Relaxed structures: PdNi3SiGe3

In PdNi3SiGe3, every Ni atom was replaced by Ir or Pt. Each began in the structure of PdNi3SiGe3, and the atoms and the lattice relaxed within its symmetry.

PdNi3SiGe3 (Pm), relaxed in PBEsol (VASP):
{"group": "Pm", "cell": {"a": 5.438, "b": 3.407, "c": 5.831, "beta": 90.26}, "sites": [["Ge", "1a", 0.1673, 0, 0.421], ["Ge", "1a", 0.6991, 0, 0.0669], ["Ge", "1b", 0.8127, 0.5, 0.6037], ["Ni", "1a", 0.025, 0, 0.8152], ["Ni", "1a", 0.4926, 0, 0.6987], ["Ni", "1b", 0.0011, 0.5, 0.1757], ["Pd", "1b", 0.4927, 0.5, 0.3098], ["Si", "1b", 0.3094, 0.5, 0.909]]}

PdNi3SiGe3 (Pm), relaxed in PBE (CP2K):
{"group": "Pm", "cell": {"a": 5.529, "b": 3.459, "c": 5.951, "beta": 90.26}, "sites": [["Ge", "1a", 0.1684, 0, 0.4216], ["Ge", "1a", 0.7011, 0, 0.0659], ["Ge", "1b", 0.8108, 0.5, 0.6035], ["Ni", "1a", 0.0263, 0, 0.8147], ["Ni", "1a", 0.4897, 0, 0.7018], ["Ni", "1b", 0.0031, 0.5, 0.1754], ["Pd", "1b", 0.4935, 0.5, 0.3074], ["Si", "1b", 0.3071, 0.5, 0.9097]]}

PdIr3SiGe3 (Pm), relaxed in PBE (CP2K):
{"group": "Pm", "cell": {"a": 5.609, "b": 3.574, "c": 6.32, "beta": 90.06}, "sites": [["Ge", "1a", 0.182, 0, 0.4236], ["Ge", "1a", 0.6976, 0, 0.0764], ["Ge", "1b", 0.8147, 0.5, 0.5787], ["Ir", "1a", 0.0065, 0, 0.7993], ["Ir", "1a", 0.4956, 0, 0.7197], ["Ir", "1b", 0.006, 0.5, 0.1905], ["Pd", "1b", 0.4982, 0.5, 0.3], ["Si", "1b", 0.2993, 0.5, 0.9119]]}

PdPt3SiGe3 (Pm), relaxed in PBEsol (VASP):
{"group": "Pm", "cell": {"a": 5.689, "b": 3.66, "c": 6.064, "beta": 90.2}, "sites": [["Ge", "1a", 0.1824, 0, 0.5887], ["Ge", "1a", 0.6852, 0, 0.9132], ["Ge", "1b", 0.8144, 0.5, 0.4129], ["Pd", "1b", 0.4958, 0.5, 0.6932], ["Pt", "1a", 0.009, 0, 0.1878], ["Pt", "1a", 0.4948, 0, 0.3014], ["Pt", "1b", 0.0044, 0.5, 0.8152], ["Si", "1b", 0.3139, 0.5, 0.0876]]}

PdPt3SiGe3 (Pm), relaxed in PBE (CP2K):
{"group": "Pm", "cell": {"a": 5.796, "b": 3.708, "c": 6.176, "beta": 90.16}, "sites": [["Ge", "1a", 0.1841, 0, 0.5884], ["Ge", "1a", 0.689, 0, 0.9141], ["Ge", "1b", 0.8114, 0.5, 0.4121], ["Pd", "1b", 0.4978, 0.5, 0.6955], ["Pt", "1a", 0.0085, 0, 0.189], ["Pt", "1a", 0.4912, 0, 0.2973], ["Pt", "1b", 0.0079, 0.5, 0.8153], ["Si", "1b", 0.3101, 0.5, 0.0883]]}

PdIr3SiGe3 (Pm), held on the lattice of PdNi3SiGe3, relaxed in PBEsol (VASP):
{"group": "Pm", "cell": {"a": 5.438, "b": 3.407, "c": 5.831, "beta": 90.26}, "sites": [["Ge", "1a", 0.175, 0, 0.4206], ["Ge", "1a", 0.683, 0, 0.0816], ["Ge", "1b", 0.8226, 0.5, 0.577], ["Ir", "1a", 0.0161, 0, 0.8086], ["Ir", "1a", 0.5073, 0, 0.7024], ["Ir", "1b", 0.9934, 0.5, 0.1857], ["Pd", "1b", 0.4866, 0.5, 0.3078], ["Si", "1b", 0.3159, 0.5, 0.9163]]}

PdIr3SiGe3 (Pm), held on the lattice of PdNi3SiGe3, relaxed in PBE (CP2K):
{"group": "Pm", "cell": {"a": 5.53, "b": 3.458, "c": 5.952, "beta": 90.26}, "sites": [["Ge", "1a", 0.1761, 0, 0.4216], ["Ge", "1a", 0.6872, 0, 0.0799], ["Ge", "1b", 0.821, 0.5, 0.5775], ["Ir", "1a", 0.0146, 0, 0.8073], ["Ir", "1a", 0.5038, 0, 0.707], ["Ir", "1b", 0.9969, 0.5, 0.186], ["Pd", "1b", 0.4889, 0.5, 0.3059], ["Si", "1b", 0.3115, 0.5, 0.9148]]}
